Relaxed structures: Fe2CoNi

The amount of Au in Fe2CoNi was varied, by putting it in place of one Co atom in cells of 32 and 16 atoms. In each cell the atoms and the lattice relaxed.

Au substituting for Co in Fe2CoNi (P4/mmm), 12.5% Au, spin-polarized, relaxed in PBEsol (VASP):
{"group": "I4/mmm", "cell": {"a": 7.114, "c": 13.91}, "sites": [["Au", "2b", 0, 0, 0.5], ["Co", "2a", 0, 0, 0], ["Co", "4c", 0, 0.5, 0], ["Co", "4d", 0, 0.5, 0.25], ["Co", "4e", 0, 0, 0.2517], ["Fe", "16n", 0, 0.2469, 0.1258], ["Fe", "16n", 0, 0.2592, 0.3712], ["Ni", "8f", 0.25, 0.25, 0.25], ["Ni", "8h", 0.2457, 0.2457, 0]]}

Au substituting for Co in Fe2CoNi (P4/mmm), 25% Au, spin-polarized, relaxed in PBEsol (VASP):
{"group": "I4/mmm", "cell": {"a": 7.141, "c": 7.04}, "sites": [["Au", "2a", 0, 0, 0], ["Co", "2b", 0, 0, 0.5], ["Co", "4c", 0, 0.5, 0], ["Fe", "16n", 0, 0.2557, 0.2591], ["Ni", "8h", 0.2486, 0.2486, 0.5]]}
